Computed properties of HgZn2Se2Te (P3m1)

HgZn2Se2Te was modelled from CdZn2Se2Te (P3m1; itself made from ZnSe by substitution) by replacing Cd by Hg.

Method
The geometry is from PBEsol (VASP, 450 eV cutoff) under symmetry constraints. Single-point runs followed with the hybrid PBE0 (VASP). Values from the machine-learned potential PET-OMAD-S follow a separate relaxation.

Computing times, on virtual CPUs of a shared server
Method | k-points | One run
PBEsol (VASP) | 8×8×3 | 57 s on 1 CPU
mBJ (VASP) | 8×8×3 | 2.2 min on 1 CPU
PBE0 (VASP) | 4×4×2 | 3.8 min on 2 CPUs
PET-OMAD-S | n/a | under 1 s on 1 CPU
One run is the wall time to compute the 6-atom cell from scratch, at fixed geometry with those k-points, plus any analysis of its bands, orbitals and charges, which differs between methods.

Spin-orbit coupling is left out of the properties listed below, though the crystal holds Hg and Te. The thermal expansion is from quasi-harmonic theory to first order, for the perfect crystal. Against 85 measured crystals, PBEsol's mean coefficient was typically 8% off in insulators and 12% in metals, mostly too low, and one time in ten a quarter off or more. The phonons were computed in supercells, with k-meshes of their own.

Properties
Property | PBEsol | PBE0 | PET-OMAD-S
Band gap (eV) | 0.00 | 1.63 | n/a
Formation energy (eV/atom) | −0.415 | n/a | −0.420
Volume per atom (Å³) | 26.31 | n/a | 26.27
Mean linear thermal expansion coefficient at 300 K (10⁻⁶/K) | 6.08 | n/a | n/a

It has no band gap in PBEsol.

Stability
At 0 K, PBEsol finds no imaginary vibration at the zone centre.

Structure
data_HgZn2Se2Te
_symmetry_space_group_name_H-M 'P3m1'
_symmetry_Int_Tables_number 156
_cell_length_a 4.206
_cell_length_b 4.206
_cell_length_c 10.305
_cell_angle_alpha 90
_cell_angle_beta 90
_cell_angle_gamma 120
loop_
_atom_site_label
_atom_site_fract_x
_atom_site_fract_y
_atom_site_fract_z
Zn1 0 0 0.9907
Zn2 0.6667 0.3333 0.6866
Se1 0.6667 0.3333 0.923
Se2 0 0 0.2267
Hg1 0.3333 0.6667 0.3269
Te1 0.3333 0.6667 0.596